Relaxed structures: Sr2PdLiAs2

The Li and Pd atoms of Sr2PdLiAs2 were arranged in different patterns on the sites that they share. All patterns used one cell of 12 atoms with 4 of these sites, and the atoms and the lattice relaxed.

Sr2PdLiAs2 (Amm2), relaxed in PBEsol (VASP):
{"group": "Amm2", "cell": {"a": 8.543, "b": 4.313, "c": 7.489}, "sites": [["As", "2a", 0, 0, 0.3336], ["As", "2b", 0.5, 0, 0.6666], ["Li", "2b", 0.5, 0, 0.3335], ["Pd", "2a", 0, 0, 0.6664], ["Sr", "4c", 0.2533, 0, 0]]}
